Relaxed structures: CuBr

Biaxial strain was applied to CuBr in the (001) plane. Positive strain is tensile. The atoms and the rest of the lattice relaxed, so that the only stress is the imposed one.

CuBr (P4/nmm), relaxed in PBE+D3(BJ) (Quantum ESPRESSO) (doubtful):
{"group": "P4/nmm", "origin": 2, "cell": {"a": 3.794, "c": 5.741}, "sites": [["Br", "2c", 0.25, 0.25, 0.7146], ["Cu", "2a", 0.25, 0.75, 0]]}

CuBr (P4/nmm), relaxed in r2SCAN+D3(BJ) (VASP):
{"group": "P4/nmm", "origin": 2, "cell": {"a": 3.824, "c": 5.792}, "sites": [["Br", "2c", 0.25, 0.25, 0.7237], ["Cu", "2a", 0.25, 0.75, 0]]}

CuBr (P4/nmm), +0.75% biaxial strain in the (001) plane, relaxed in PBE+D3(BJ) (VASP) (doubtful):
{"group": "P4/nmm", "origin": 2, "cell": {"a": 3.837, "c": 5.734}, "sites": [["Br", "2c", 0.25, 0.25, 0.7186], ["Cu", "2a", 0.25, 0.75, 0]]}

CuBr (P4/nmm), +0.75% biaxial strain in the (001) plane, relaxed in r2SCAN+D3(BJ) (VASP):
{"group": "P4/nmm", "origin": 2, "cell": {"a": 3.853, "c": 5.732}, "sites": [["Br", "2c", 0.25, 0.25, 0.7238], ["Cu", "2a", 0.25, 0.75, 0]]}

CuBr (P4/nmm), +1.5% biaxial strain in the (001) plane, relaxed in PBE+D3(BJ) (VASP) (doubtful):
{"group": "P4/nmm", "origin": 2, "cell": {"a": 3.865, "c": 5.689}, "sites": [["Br", "2c", 0.25, 0.25, 0.7192], ["Cu", "2a", 0.25, 0.75, 0]]}

CuBr (P4/nmm), +1.5% biaxial strain in the (001) plane, relaxed in r2SCAN+D3(BJ) (VASP):
{"group": "P4/nmm", "origin": 2, "cell": {"a": 3.881, "c": 5.687}, "sites": [["Br", "2c", 0.25, 0.25, 0.7244], ["Cu", "2a", 0.25, 0.75, 0]]}

CuBr (P4/nmm), +2.25% biaxial strain in the (001) plane, relaxed in PBE+D3(BJ) (VASP):
{"group": "P4/nmm", "origin": 2, "cell": {"a": 3.894, "c": 5.609}, "sites": [["Br", "2c", 0.25, 0.25, 0.7185], ["Cu", "2a", 0.25, 0.75, 0]]}

CuBr (P4/nmm), +2.25% biaxial strain in the (001) plane, relaxed in r2SCAN+D3(BJ) (VASP):
{"group": "P4/nmm", "origin": 2, "cell": {"a": 3.91, "c": 5.634}, "sites": [["Br", "2c", 0.25, 0.25, 0.7248], ["Cu", "2a", 0.25, 0.75, 0]]}

CuBr (P4/nmm), +2.25% biaxial strain in the (001) plane, other dimensions held, relaxed in PBE+D3(BJ) (Quantum ESPRESSO) (doubtful):
{"group": "P4/nmm", "origin": 2, "cell": {"a": 3.881, "c": 5.758}, "sites": [["Br", "2c", 0.25, 0.25, 0.7222], ["Cu", "2a", 0.25, 0.75, 0]]}

CuBr (P4/nmm), +2.25% biaxial strain in the (001) plane, other dimensions held, relaxed in r2SCAN+D3(BJ) (VASP):
{"group": "P4/nmm", "origin": 2, "cell": {"a": 3.91, "c": 5.792}, "sites": [["Br", "2c", 0.25, 0.25, 0.7308], ["Cu", "2a", 0.25, 0.75, 0]]}
